Computed properties of ZnCo3Te4O12 (P-1)

ZnCo3Te4O12 was modelled from CoTeO3 (Pnma) by replacing 25% of the Co by Zn in an ordered pattern.

How was it computed?
The geometry is from HSE06 (our DFT code, 420 eV cutoff) under symmetry constraints. Values from r2SCAN (our DFT code) follow a separate relaxation.

Computing times, on virtual CPUs of a shared AMD EPYC server
Method | k-points | One run
HSE06 (our DFT code) | 3×2×3 | 2.6 min on 2 CPUs
r2SCAN (our DFT code) | 4×3×4 | 3.8 min on 2 CPUs
r2SCAN+rVV10 (our DFT code) | 4×3×4 | 83 s on 2 CPUs
PBEsol+DMFT (w2dynamics) | 6×6×6 | not given
One run is the wall time to compute the 20-atom cell from scratch, at fixed geometry with those k-points, plus any analysis of its bands, orbitals and charges, which differs between methods. Semilocal runs correct the energies, forces and stresses of HSE06 (our DFT code) for a coarse k-mesh, and a single run's time leaves them out. DMFT's k-points and times are for primitive cells, which can have fewer atoms, and one run covers its bands and all the iterations of its loop.

Spin-orbit coupling is left out of the properties listed below, though the crystal holds Te. The HSE06 k-mesh is coarse, which can put its gap about 0.1 eV off. Bulk ZnCo3Te4O12 was computed with parallel spins. At its relaxed geometry under PBEsol, the lower of two antiparallel starts ends about 25 meV per magnetic atom lower, so the moment, gap and stability given are not the ground state's.

What does the calculation predict?
Band gap (eV): HSE06 gives 3.79, r2SCAN gives 1.48
Formation energy (eV/atom): HSE06 gives −1.173, r2SCAN gives −1.129
Spin moment per atom (μB): HSE06 gives 0.45, r2SCAN gives 0.45
Volume per atom (Å³): HSE06 gives 12.15, r2SCAN gives 12.07

PBEsol in our DFT code disagrees on the band gap, giving 0.18 eV. N12 typically makes a semiconductor's gap 0.9 eV too narrow. N12 in the program VASP disagrees on the band gap, giving 0.22 eV. Dynamical mean-field theory (PBEsol+DMFT in w2dynamics; U = 8.1 eV and J = 0.88 eV on Co d; a static U of 8 eV on O p and 2 eV on Te p) describes the paramagnet at 600 K. Such results depend on U and J, and a gap is typically 0.6 eV off. The paramagnet is an insulator, whose states are 77% Co d just below the gap and 24% just above. It has a gap of about 3.7 eV and unscreened d moments of up to 2.9 μB.

What is known of its stability?
At 0 K, PBEsol in our DFT code finds no imaginary vibration at the zone centre.

Where are the atoms?
The crystal is triclinic (P-1). Its primitive cell in fractional coordinates:
a, b, c = 6.015, 7.536, 5.362 Å; α, β, γ = 89.9°, 90.08°, 90.12°
O 0.4474 0.25 0.6657
O 0.5526 0.75 0.3343
O 0.0529 0.749 0.1645
O 0.9471 0.251 0.8355
O 0.1837 0.5647 0.6304
O 0.8163 0.4353 0.3696
O 0.3161 0.4337 0.1311
O 0.6839 0.5663 0.8689
O 0.6835 0.9347 0.8688
O 0.3165 0.0653 0.1312
O 0.8148 0.0678 0.3708
O 0.1852 0.9322 0.6292
Zn 0 0 0
Co 0.5 0 0.5
Co 0.5 0.5 0.5
Co 0 0.5 0
Te 0.0079 0.2513 0.4889
Te 0.9921 0.7487 0.5111
Te 0.4919 0.7501 0.9873
Te 0.5081 0.2499 0.0127